Relaxed structures from a DFT study of Ir on Si's site in SiC (F-43m)

They can include metastable forms, forms that only their symmetry keeps from distorting, and reference structures, such as a clean host or a free molecule. Many lattices were held, and may come from another functional.

A supercell with the defect (32 C, 1 Ir and 31 Si atoms, charge +1), relaxed in r2SCAN:
64
Lattice="0 8.7081 0 -8.7081 0 0 0 0 8.7081" pbc="T T T"
Si -4.354 0.001 0
Ir 0 0.001 0
Si -2.204 2.205 0.019
Si -4.354 4.355 0
Si 0 4.355 0
Si -6.504 6.505 0.019
C -7.563 1.146 1.145
C -3.271 1.092 1.091
C -5.435 3.273 1.093
C -1.091 3.272 1.091
C -7.617 5.438 1.091
C -3.273 5.436 1.093
C -5.437 7.618 1.091
C -1.145 7.564 1.145
Si -2.204 0.019 2.204
Si -4.355 2.182 2.181
Si -0.018 2.205 2.204
Si -6.527 4.354 2.181
Si -2.181 4.356 2.181
Si -8.689 6.505 2.204
Si -4.353 6.527 2.181
Si -6.504 8.69 2.204
C -5.435 1.094 3.273
C -1.091 1.092 3.271
C -7.615 3.273 3.273
C -3.266 3.267 3.267
C -5.441 5.442 3.267
C -1.093 5.436 3.273
C -7.617 7.618 3.271
C -3.273 7.616 3.273
Si -4.354 0.001 4.354
Si 0 0.001 4.354
Si -6.527 2.182 4.353
Si -2.181 2.182 4.355
Si -4.354 4.355 4.354
Si 0 4.355 4.354
Si -6.527 6.527 4.355
Si -2.181 6.527 4.353
C -7.617 1.092 5.437
C -3.273 1.094 5.436
C -5.441 3.267 5.442
C -1.093 3.273 5.436
C -7.615 5.436 5.436
C -3.266 5.442 5.442
C -5.435 7.616 5.436
C -1.091 7.618 5.437
Si -6.504 0.019 6.504
Si -8.69 2.205 6.504
Si -4.353 2.182 6.527
Si -6.527 4.356 6.527
Si -2.181 4.354 6.527
Si -4.355 6.527 6.527
Si -0.018 6.505 6.504
Si -2.204 8.69 6.504
C -5.437 1.092 7.617
C -1.145 1.145 7.563
C -7.617 3.272 7.617
C -3.273 3.273 7.615
C -5.435 5.436 7.615
C -1.091 5.438 7.617
C -7.563 7.564 7.563
C -3.271 7.618 7.617
Si -6.504 2.205 8.69
Si -2.204 6.505 8.69

A supercell with the defect (108 C, 1 Ir and 107 Si atoms, charge +1), relaxed in r2SCAN:
216
Lattice="0 13.0622 0 -13.0622 0 0 0 0 13.0622" pbc="T T T"
Si -8.702 0 0
Si -4.36 0 0
Ir 0.001 0.001 -0.001
Si -6.531 2.179 0
Si -2.208 2.208 0.019
Si -4.362 4.363 0.003
Si 0 4.36 0
Si -10.883 6.531 0
Si -6.531 6.531 0.001
Si -2.179 6.531 0
Si -8.699 8.7 0.003
Si 0 8.702 0
Si -10.855 10.855 0.019
Si -6.531 10.883 0
C -11.915 1.147 1.147
C -7.62 1.089 1.089
C -3.273 1.091 1.092
C -9.786 3.276 1.093
C -5.445 3.268 1.09
C -1.092 3.273 1.092
C -11.973 5.443 1.089
C -7.617 5.445 1.09
C -3.268 5.445 1.09
C -9.794 7.617 1.09
C -5.445 7.617 1.09
C -1.089 7.619 1.089
C -11.971 9.789 1.092
C -7.617 9.794 1.09
C -3.276 9.786 1.093
C -1.146 11.917 1.146
C -9.79 11.97 1.092
C -5.443 11.973 1.089
Si -6.531 0 2.179
Si -2.207 0.018 2.207
Si -8.701 2.18 2.179
Si -4.363 2.183 2.183
Si -0.019 2.208 2.208
Si -10.882 4.361 2.179
Si -6.532 4.357 2.179
Si -2.183 4.363 2.183
Si -8.705 6.531 2.179
Si -4.357 6.532 2.179
Si 0 6.531 2.179
Si -10.879 8.699 2.183
Si -6.53 8.705 2.179
Si -2.179 8.701 2.179
Si -13.044 10.855 2.207
Si -8.699 10.879 2.183
Si -4.361 10.883 2.179
Si -10.855 13.043 2.208
C -9.786 1.093 3.277
C -5.445 1.089 3.268
C -1.092 1.091 3.273
C -11.969 3.277 3.277
C -7.619 3.267 3.267
C -3.268 3.267 3.268
C -9.795 5.444 3.267
C -5.443 5.443 3.267
C -1.09 5.445 3.268
C -11.973 7.617 3.268
C -7.619 7.619 3.267
C -3.267 7.619 3.267
C -9.795 9.795 3.268
C -5.444 9.795 3.267
C -1.093 9.786 3.276
C -11.971 11.97 3.273
C -7.617 11.973 3.268
C -3.276 11.969 3.276
Si -4.362 0.002 4.362
Si 0 0 4.36
Si -10.882 2.18 4.362
Si -6.531 2.18 4.357
Si -2.183 2.183 4.363
Si -8.706 4.356 4.356
Si -4.357 4.357 4.357
Si -0.003 4.363 4.362
Si -10.883 6.531 4.357
Si -6.531 6.531 4.356
Si -2.179 6.532 4.357
Si -13.06 8.7 4.362
Si -8.705 8.706 4.357
Si -4.356 8.707 4.356
Si -10.879 10.879 4.363
Si -6.53 10.883 4.357
Si -2.179 10.883 4.361
Si -8.699 13.059 4.362
C -11.973 1.089 5.443
C -7.617 1.09 5.445
C -3.268 1.089 5.445
C -9.795 3.267 5.444
C -5.443 3.267 5.443
C -1.09 3.268 5.445
C -11.972 5.445 5.445
C -7.619 5.443 5.443
C -3.267 5.443 5.443
C -9.795 7.619 5.443
C -5.443 7.619 5.443
C -1.09 7.617 5.445
C -11.973 9.794 5.445
C -7.619 9.795 5.443
C -3.267 9.795 5.444
C -9.794 11.972 5.445
C -5.445 11.973 5.445
C -1.089 11.973 5.443
Si -10.883 0 6.531
Si -6.531 -0.001 6.531
Si -2.179 0 6.531
Si -8.705 2.18 6.531
Si -4.357 2.18 6.531
Si 0 2.179 6.531
Si -10.883 4.357 6.531
Si -6.531 4.356 6.531
Si -2.179 4.357 6.532
Si -8.706 6.531 6.531
Si -4.356 6.531 6.531
Si -0.001 6.531 6.531
Si -10.883 8.706 6.531
Si -6.531 8.707 6.531
Si -2.179 8.705 6.53
Si -8.705 10.883 6.532
Si -4.357 10.883 6.53
Si 0 10.883 6.531
C -9.794 1.089 7.617
C -5.445 1.09 7.617
C -1.089 1.089 7.62
C -11.973 3.268 7.617
C -7.619 3.267 7.619
C -3.267 3.267 7.619
C -9.795 5.443 7.619
C -5.443 5.443 7.619
C -1.09 5.445 7.617
C -11.972 7.617 7.617
C -7.619 7.619 7.619
C -3.267 7.619 7.619
C -9.795 9.795 7.619
C -5.443 9.795 7.619
C -1.09 9.794 7.617
C -11.973 11.973 7.62
C -7.617 11.973 7.617
C -3.268 11.973 7.617
Si -8.699 0.002 8.699
Si 0 0 8.702
Si -10.879 2.183 8.699
Si -6.531 2.18 8.705
Si -2.179 2.18 8.701
Si -13.06 4.363 8.699
Si -8.705 4.357 8.705
Si -4.356 4.356 8.706
Si -10.883 6.532 8.705
Si -6.531 6.531 8.706
Si -2.179 6.531 8.705
Si -8.706 8.707 8.706
Si -4.357 8.706 8.705
Si -0.003 8.7 8.699
Si -10.882 10.883 8.701
Si -6.532 10.883 8.705
Si -2.183 10.879 8.699
Si -4.362 13.059 8.699
C -11.971 1.091 9.79
C -7.617 1.089 9.794
C -3.277 1.093 9.786
C -9.795 3.267 9.795
C -5.444 3.267 9.795
C -1.093 3.276 9.786
C -11.973 5.445 9.794
C -7.619 5.443 9.795
C -3.267 5.444 9.795
C -9.795 7.618 9.795
C -5.443 7.619 9.795
C -1.09 7.617 9.794
C -11.969 9.785 9.786
C -7.619 9.795 9.795
C -3.268 9.795 9.795
C -9.786 11.969 9.786
C -5.445 11.972 9.794
C -1.092 11.97 9.79
Si -10.854 0.018 10.854
Si -6.531 0 10.883
Si -13.044 2.208 10.854
Si -8.699 2.183 10.879
Si -4.362 2.18 10.882
Si -10.879 4.363 10.879
Si -6.531 4.357 10.883
Si -2.179 4.361 10.882
Si -8.705 6.532 10.883
Si -4.357 6.531 10.883
Si 0 6.531 10.883
Si -10.882 8.701 10.882
Si -6.531 8.706 10.883
Si -2.183 8.699 10.879
Si -8.701 10.883 10.882
Si -4.363 10.879 10.879
Si -0.019 10.855 10.855
Si -2.208 13.043 10.855
C -1.147 1.147 11.915
C -11.915 11.915 11.915
C -9.79 1.091 11.971
C -5.443 1.089 11.973
C -11.971 3.272 11.971
C -7.617 3.268 11.973
C -3.277 3.277 11.969
C -9.794 5.445 11.973
C -5.445 5.445 11.972
C -1.089 5.443 11.973
C -11.973 7.619 11.973
C -7.617 7.617 11.972
C -3.268 7.617 11.973
C -9.786 9.785 11.969
C -5.445 9.794 11.973
C -1.092 9.789 11.971
C -7.62 11.973 11.973
C -3.273 11.97 11.971
Si -10.854 2.208 13.044
Si -2.207 10.855 13.044
Si -8.699 4.363 13.06
Si -4.362 8.7 13.06

A supercell with the defect (32 C, 1 Ir and 31 Si atoms, charge +1), relaxed in HSE06 with r2SCAN's correction to the forces for the k-mesh:
64
Lattice="0 8.6873 0 -8.6873 0 0 0 0 8.6873" pbc="T T T"
Si -2.198 2.2 0.018
Si -6.487 6.489 0.018
C -7.549 1.138 1.14
C -3.264 1.087 1.089
C -5.424 3.264 1.091
C -1.089 3.263 1.089
C -7.6 5.423 1.089
C -3.266 5.422 1.091
C -1.14 7.547 1.14
C -5.425 7.598 1.089
Si -2.198 0.019 2.198
Si -4.344 2.177 2.175
Si -0.018 2.2 2.198
Si -6.51 4.343 2.175
Si -2.175 4.346 2.175
Si -8.668 6.489 2.198
Si -4.342 6.512 2.175
Si -6.487 8.669 2.198
C -5.424 1.089 3.265
C -1.089 1.087 3.264
C -7.598 3.264 3.265
C -3.26 3.258 3.26
C -5.43 5.428 3.26
C -1.091 5.422 3.266
C -7.6 7.598 3.264
C -3.266 7.596 3.266
Si -8.686 0.001 4.343
Si -4.343 0.001 4.343
Si -6.51 2.177 4.341
Si -2.175 2.177 4.344
Si -8.686 4.345 4.343
Si -4.343 4.345 4.343
Si -6.51 6.512 4.344
Si -2.175 6.512 4.342
C -7.6 1.088 5.425
C -3.265 1.089 5.424
C -5.43 3.258 5.43
C -1.091 3.264 5.424
C -7.598 5.422 5.424
C -3.26 5.428 5.43
C -5.424 7.596 5.424
C -1.089 7.598 5.425
Si -6.487 0.02 6.487
Si -8.667 2.2 6.487
Si -4.341 2.177 6.51
Si -6.51 4.346 6.51
Si -2.175 4.343 6.51
Si -4.344 6.512 6.51
Si -0.018 6.489 6.487
Si -2.198 8.669 6.487
C -1.14 1.138 7.549
C -7.549 7.547 7.549
C -5.425 1.088 7.6
C -7.6 3.263 7.6
C -3.265 3.264 7.598
C -5.424 5.422 7.598
C -1.089 5.423 7.6
C -3.264 7.598 7.6
Ir -8.686 0.001 8.686
Si -4.343 0.001 8.686
Si -6.487 2.2 8.667
Si -8.686 4.345 8.686
Si -4.343 4.345 8.686
Si -2.198 6.489 8.668

A supercell with the defect (32 C, 1 Ir and 31 Si atoms, charge +1), relaxed in PBEsol with r2SCAN's correction to the forces for the k-mesh:
64
Lattice="0 8.7165 0 -8.7165 0 0 0 0 8.7165" pbc="T T T"
Si -2.203 2.206 0.019
Si -4.358 4.359 0
Si -6.51 6.514 0.019
Ir -0.003 8.714 0.003
C -7.577 1.139 1.14
C -3.276 1.091 1.093
C -5.443 3.274 1.095
C -1.093 3.275 1.093
C -7.625 5.441 1.093
C -3.276 5.44 1.095
C -5.442 7.624 1.093
C -1.143 7.574 1.143
Si -2.205 0.022 2.205
Si -4.359 2.184 2.182
Si -0.019 2.206 2.203
Si -6.532 4.358 2.182
Si -2.182 4.361 2.182
Si -8.695 6.512 2.205
Si -4.356 6.534 2.182
Si -6.51 8.698 2.203
C -5.442 1.093 3.276
C -1.093 1.091 3.276
C -7.623 3.275 3.276
C -3.27 3.269 3.27
C -5.448 5.446 3.27
C -1.095 5.44 3.276
C -7.625 7.624 3.276
C -3.276 7.621 3.276
Si -8.715 0.001 4.357
Si -4.358 0.001 4.358
Si -6.532 2.184 4.356
Si -2.182 2.184 4.359
Si -4.357 4.359 4.357
Si 0.001 4.359 4.358
Si -6.532 6.534 4.359
Si -2.182 6.534 4.356
C -7.625 1.091 5.442
C -3.276 1.093 5.442
C -5.448 3.269 5.448
C -1.095 3.274 5.443
C -7.623 5.44 5.442
C -3.27 5.446 5.448
C -5.443 7.621 5.443
C -1.093 7.624 5.442
Si -6.511 0.021 6.511
Si -8.696 2.206 6.511
Si -4.356 2.184 6.532
Si -6.532 4.361 6.532
Si -2.182 4.358 6.532
Si -4.359 6.534 6.532
Si -0.019 6.514 6.51
Si -2.203 8.698 6.51
C -5.442 1.091 7.625
C -1.14 1.139 7.578
C -7.625 3.274 7.625
C -3.276 3.275 7.623
C -5.442 5.44 7.623
C -1.093 5.441 7.625
C -7.578 7.577 7.578
C -3.276 7.624 7.625
Si -4.357 0.001 8.715
Si -6.511 2.206 8.696
Si -8.715 4.359 8.715
Si -2.205 6.512 8.695
